Monoclinic Cr2TaMoC4 from first principles

This crystal was derived from Cr2TaMoC4 (Pmm2; itself made from WMoC2 by substitution) by rearranging the Cr and Ta atoms into a pattern of space group Cm.

Method
The geometry is from r2SCAN (VASP, 520 eV cutoff) under symmetry constraints. Values from PBEsol (GPAW) and the machine-learned potential PET-OMat-S follow a separate relaxation.

Computing times, on virtual CPUs of a shared Intel Xeon server
Method | k-points | One run
r2SCAN (VASP) | 6×6×6 | not given
r2SCAN (GPAW) | 6×6×6 | 7.3 min on 8 CPUs
PBEsol (GPAW) | 6×6×6 | 3.7 min on 8 CPUs
TM (VASP) | 6×6×6 | not given
PET-OMat-S | n/a | under 1 s on 1 CPU
One run is the wall time to compute the 16-atom cell from scratch, at fixed geometry with those k-points, plus any analysis of its bands, orbitals and charges, which differs between methods.

The properties listed below are for a state with no moment on Cr. The formation energy's elemental references include diamond-cubic C. The density of states is a broadened average over interpolated bands, and can be 20% or more from the value at the Fermi level itself.

Properties
Property | Method and value
Formation energy (eV/atom) | r2SCAN gives −0.003, PBEsol gives −0.092, PET-OMat-S gives −0.087
Volume per atom (Å³) | r2SCAN gives 9.68, PBEsol gives 9.50, PET-OMat-S gives 9.65
Bulk modulus (GPa) | PET-OMat-S gives 318
Density of states within 0.4 eV of E_F (states/eV per atom) | r2SCAN gives 0.52, PBEsol gives 0.53

It has no band gap in r2SCAN.

Stability
At 0 K, PET-OMat-S finds no imaginary vibration at the zone centre. In r2SCAN another ordering, of space group Pmm2, lies 21 meV/atom lower.

Structure
The crystal is monoclinic (Cm). Its primitive cell in POSCAR format:
Cr2TaMoC4
1.0
-2.8568 0.0002 -4.9543
2.8568 0.0002 -4.9543
2.8568 -5.473 0.0002
C Cr Ta Mo
8 4 2 2
Direct
0.6402 0.3634 0.2767
0.1247 0.8785 0.2461
0.1245 0.3651 0.2549
0.62 0.8696 0.2549
0.8677 0.1306 0.7372
0.3753 0.6371 0.7382
0.3841 0.1156 0.747
0.8626 0.6371 0.747
0.8293 0.8355 0.9939
0.5863 0.0799 0.5064
0.0835 0.0836 0.5002
0.5838 0.5834 0.5002
0.3373 0.3306 0.0067
0.0804 0.587 0.4934
0.3321 0.8361 0.9986
0.8347 0.3335 0.9986